Relaxed structures: Mg2BeZn2S5

In Mg2BeZn2S5, one S atom in 20 (next to 1 Be and 3 Zn) was replaced by Cl, As or Sb. All runs used one cell of 40 atoms, in which the atoms and the lattice relaxed.

Mg2BeZn2S5 (R3m), relaxed in PBEsol:
{"group": "R3m", "cell": {"a": 3.785, "c": 47.0}, "sites": [["Be", "3a", 0, 0, 0.9993], ["Mg", "3a", 0, 0, 0.1302], ["Mg", "3a", 0, 0, 0.5358], ["S", "3a", 0, 0, 0.0783], ["S", "3a", 0, 0, 0.2227], ["S", "3a", 0, 0, 0.484], ["S", "3a", 0, 0, 0.6784], ["S", "3a", 0, 0, 0.9551], ["Zn", "3a", 0, 0, 0.2718], ["Zn", "3a", 0, 0, 0.7277]]}

Cl substituting for S (next to 1 Be and 3 Zn) in Mg2BeZn2S5 (R3m), 1 in 20, spin-polarized, relaxed in PBEsol:
{"group": "R3m", "cell": {"a": 7.598, "c": 47.114}, "sites": [["Be", "3a", 0, 0, 0.0018], ["Be", "9b", 0.1676, 0.3353, 0.3333], ["Cl", "3a", 0, 0, 0.9561], ["Mg", "3a", 0, 0, 0.1302], ["Mg", "3a", 0, 0, 0.5349], ["Mg", "9b", 0.167, 0.3339, 0.4632], ["Mg", "9b", 0.1674, 0.3347, 0.8687], ["S", "3a", 0, 0, 0.0783], ["S", "3a", 0, 0, 0.2228], ["S", "3a", 0, 0, 0.4834], ["S", "3a", 0, 0, 0.6785], ["S", "9b", 0.0002, 0.5001, 0.4839], ["S", "9b", 0.0023, 0.5011, 0.6786], ["S", "9b", 0.0034, 0.5017, 0.9557], ["S", "9b", 0.1668, 0.3336, 0.4114], ["S", "9b", 0.1668, 0.3336, 0.5558], ["Zn", "3a", 0, 0, 0.2715], ["Zn", "3a", 0, 0, 0.7281], ["Zn", "9b", 0.0002, 0.5001, 0.7283], ["Zn", "9b", 0.03, 0.515, 0.2704]]}

As substituting for S (next to 1 Be and 3 Zn) in Mg2BeZn2S5 (R3m), 1 in 20, spin-polarized, relaxed in PBEsol:
{"group": "R3m", "cell": {"a": 7.57, "c": 47.35}, "sites": [["As", "3a", 0, 0, 0.9562], ["Be", "3a", 0, 0, 0.002], ["Be", "9b", 0, 0.5, 0.9995], ["Mg", "3a", 0, 0, 0.13], ["Mg", "3a", 0, 0, 0.5337], ["Mg", "9b", 0.1673, 0.3345, 0.869], ["Mg", "9b", 0.1681, 0.3362, 0.4635], ["S", "3a", 0, 0, 0.0783], ["S", "3a", 0, 0, 0.2231], ["S", "3a", 0, 0, 0.4827], ["S", "3a", 0, 0, 0.6786], ["S", "9b", 0.0042, 0.5021, 0.2217], ["S", "9b", 0.1669, 0.3337, 0.2885], ["S", "9b", 0.1672, 0.3344, 0.8175], ["S", "9b", 0.1676, 0.3352, 0.412], ["S", "9b", 0.1684, 0.3369, 0.0127], ["Zn", "3a", 0, 0, 0.2719], ["Zn", "3a", 0, 0, 0.7276], ["Zn", "9b", 0.0048, 0.5024, 0.2703], ["Zn", "9b", 0.1679, 0.3358, 0.0617]]}

Sb substituting for S (next to 1 Be and 3 Zn) in Mg2BeZn2S5 (R3m), 1 in 20, spin-polarized, relaxed in PBEsol:
{"group": "R3m", "cell": {"a": 7.604, "c": 47.535}, "sites": [["Be", "3a", 0, 0, 0.0047], ["Be", "9b", 0.167, 0.334, 0.3332], ["Mg", "3a", 0, 0, 0.13], ["Mg", "3a", 0, 0, 0.5317], ["Mg", "9b", 0.1677, 0.3354, 0.8691], ["Mg", "9b", 0.1695, 0.3389, 0.4636], ["S", "3a", 0, 0, 0.0785], ["S", "3a", 0, 0, 0.2233], ["S", "3a", 0, 0, 0.4811], ["S", "3a", 0, 0, 0.6787], ["S", "9b", 0.0002, 0.5001, 0.9554], ["S", "9b", 0.0087, 0.5043, 0.2205], ["S", "9b", 0.1676, 0.3351, 0.8177], ["S", "9b", 0.1684, 0.3368, 0.4123], ["S", "9b", 0.1693, 0.3385, 0.0136], ["Sb", "3a", 0, 0, 0.9557], ["Zn", "3a", 0, 0, 0.2719], ["Zn", "3a", 0, 0, 0.7277], ["Zn", "9b", 0.0222, 0.5111, 0.2688], ["Zn", "9b", 0.1688, 0.3375, 0.0624]]}
